Crystal record: RbCoTiF7 (Cmcm)

The starting structure is that of RbCdHfF7 (Cmcm), with Cd replaced by Co, and Hf replaced by Ti.

VASP relaxed the atoms and the lattice in PBE+U, with PBE PAW potentials (F, Ti_pv, Co, Rb_sv), a 520 eV cutoff, Gaussian smearing of 0.05 eV, U = 3.32 eV on Co d and 4×4×3 k-points along the computed cell's own vectors. r2SCAN was run once at that geometry, with no U, from the same starting spins. The spins are collinear and spin–orbit coupling is left out, so no moment has an orbital part. An atom's moment is the part within a sphere round it, so the atoms' moments needn't add up to the cell's. In a test, such moments on V to Ni lay typically 0.2 to 0.4 μB from measured ordered moments. In a test, a search of spin orders like the one below ended with antiparallel spins for three in four known antiferromagnets, and with parallel ones for seven in eight ferromagnets.

Computing times, on virtual CPUs of a shared Intel Xeon server
Method | k-points | Work | Runs | Total CPU time
PBE+U (VASP) | 4×4×3 | 1 cell of 20 atoms, relaxed | 4 | 88 min
r2SCAN (VASP) | 4×4×3 | 1 cell of 20 atoms, fixed geometry | 1 | 82 min
A total includes any relaxation, mostly from another method's geometry, and further runs for band edges, spin states, other properties or references, whose cells and meshes can differ.

The PBE+U formation energy is against the pure elements, each relaxed by the same method but with no U on Co. It includes the fitted corrections of Wang et al. (2021) that the Materials Project uses: −0.462 eV for each F and −1.638 eV for each Co. In a test on known compounds, such values lay typically 0.05 eV per atom from measured enthalpies, and over 0.18 in one case of ten. It doesn't show whether the crystal is stable against other compounds.

The crystal is orthorhombic, Cmcm (No. 63), with a = 6.359 Å, b = 10.775 Å, c = 8.112 Å. These and the sites are of the conventional cell, and the computed one has 20 atoms.

Element | Site | Position | Spin moment in PBE+U (μB) | Spin moment in r2SCAN (μB)
F | 8g | 0.1990, 0.1437, 1/4 | 0.02 | 0.03
F | 4c | 0, 0.5088, 1/4 | 0.02 | 0.03
F | 8f | 0, 0.6957, 0.0168 | 0.01 | 0.02
F | 8g | 0.3154, 0.3450, 1/4 | 0.03 | 0.04
Ti | 4c | 0, 0.6896, 1/4 | 0.03 | 0.02
Co | 4c | 0, 0.3081, 1/4 | 2.79 | 2.76
Rb | 4a | 0, 0, 0 | 0.00 | 0.00

Property | Method and value
Net spin moment of the 20-atom cell | PBE+U gives 6.00 μB, r2SCAN gives 6.00 μB
Formation energy | PBE+U gives −3.187 eV/atom
Volume | PBE+U gives 13.90 Å³ per atom

In PBE+U the state given has parallel spins, and a gap at the computed k-points. Its spins started with sizes of 0.6 μB on Ti and 4 μB on Co. The crystal was first relaxed from a start with parallel spins, and one other pattern of signs was then tried at that geometry. The first state is the one given. The other had antiparallel spins that cancel, and lay within 1 meV per atom of Co of it, above or below. So small a difference leaves the true order open. The relaxation kept the symmetry of the atoms and their starting spins. Any distortions of under 0.02 Å were then averaged out.